Lu3AgGa2 (P4/mmm)

This crystal was modelled from Sc3ZnGa2 (P4/mmm) by replacing Zn by Ag, then replacing Sc by Lu.

Structure relaxed by r2SCAN in a DFT program. Relaxed separately: the hybrid HSE06, PBEsol and the machine-learned potential PET-OMat-S.

Computing times, on virtual CPUs of a shared Intel Xeon server
Method | k-points | One run
r2SCAN | 12×12×4 | 2.2 min on 1 CPU
PBEsol | 12×12×4 | 88 s on 1 CPU
r2SCAN+D3(BJ) | 12×12×4 | 72 s on 1 CPU
HSE06 | 10×10×3 | 64 s on 6 CPUs
PET-OMat-S | n/a | under 1 s on 1 CPU
One run is the wall time to compute the 6-atom cell from scratch, at fixed geometry with those k-points, plus any analysis of its bands, orbitals and charges, which differs between methods.

HSE06 tends to make a metal's bands too wide and its moments too large, so a GGA is often nearer to measurement. The density of states is a broadened average over interpolated bands, and can be 20% or more from the value at the Fermi level itself.

The crystal is tetragonal, P4/mmm (No. 123), with a = 3.485 Å, c = 10.538 Å. Its sites are Lu 1a (0, 0, 0), 2g (0, 0, 0.3293); Ag 1d (1/2, 1/2, 1/2); Ga 2h (1/2, 1/2, 0.1665).

At 0 K, r2SCAN finds no imaginary vibration at the zone centre.

Property | r2SCAN | HSE06 | PBEsol | PET-OMat-S
Formation energy (eV/atom) | −0.512 | −0.502 | −0.487 | −0.473
Volume per atom (Å³) | 21.34 | 21.96 | 20.76 | 21.74
Bulk modulus (GPa) | n/a | n/a | 78 | 68
Density of states at E_F (states/eV per atom) | 0.57 | 0.47 | 0.66 | n/a
Shear modulus (GPa) | n/a | n/a | 27 | 27
Debye temperature from elasticity (K) | n/a | n/a | 196 | 199
Highest phonon at Γ (cm⁻¹) | 147 | 151 | 146 | 152

It has no band gap in r2SCAN, and the states at the Fermi level are mainly Lu d. It has none in HSE06 either.